Computed properties of Mg6AuCu (P4/mmm)

The starting structure is that of Mg3Cu (Pmm2), with half of the Cu replaced by Au in one ordered arrangement.

Method
We optimised the atoms and lattice with plane-wave PBEsol in VASP, keeping the symmetry. For comparison we relaxed it with the machine-learned potential PET-OMat-S.

Computing times, on virtual CPUs of a shared server
Method | k-points | One run
PBEsol (VASP) | 8×4×8 | 92 s on 1 CPU
LAK (VASP) | 8×4×8 | 14 min on 1 CPU
PET-OMat-S | n/a | under 1 s on 1 CPU
One run is the wall time to compute the 8-atom cell from scratch, at fixed geometry with those k-points, plus any analysis of its bands, orbitals and charges, which differs between methods.

A machine-learned potential finds that this structure, once disturbed, distorts and gains at least 8 meV per atom. The density of states is a broadened average over interpolated bands, and can be 20% or more from the value at the Fermi level itself.

Properties
Formation energy (eV/atom): PBEsol gives −0.151, PET-OMat-S gives −0.161
Volume per atom (Å³): PBEsol gives 18.52, PET-OMat-S gives 19.06
Bulk modulus (GPa): PET-OMat-S gives 48
Density of states at E_F (states/eV per atom): PBEsol gives 0.34

It has no band gap in PBEsol.

Stability
At 0 K, PET-OMat-S finds it unstable, with imaginary vibration in a supercell of 32 atoms (down to 42i cm⁻¹).

Structure
The crystal is tetragonal (P4/mmm). Its primitive cell in POSCAR format:
Mg6AuCu
1.0
4.163 0 0
0 8.5477 0
0 0 4.163
Mg Cu Au
6 1 1
Direct
0 0.7517 0.25
0.5 0.7517 0.75
0.5 0 0.25
0 0.2483 0.25
0.5 0.2483 0.75
0.5 0.5 0.25
0 0 0.75
0 0.5 0.75